Relaxed structures: BiSb3Te6

In BiSb3Te6, every Te atom was replaced by S or Se. Each began in the structure of BiSb3Te6, and the atoms and the lattice relaxed within its symmetry.

BiSb3Te6 (C2/c), relaxed in PBEsol (VASP):
{"group": "C2/c", "cell": {"a": 7.542, "b": 22.406, "c": 7.79, "beta": 109.04}, "sites": [["Bi", "4e", 0, 0.4505, 0.75], ["Sb", "4e", 0, 0.0508, 0.75], ["Sb", "4e", 0, 0.1517, 0.25], ["Sb", "4e", 0, 0.3499, 0.25], ["Te", "4d", 0.25, 0.25, 0.5], ["Te", "4e", 0, 0.2527, 0.75], ["Te", "8f", 0.2454, 0.0549, 0.5011], ["Te", "8f", 0.2456, 0.1442, 0.9957]]}
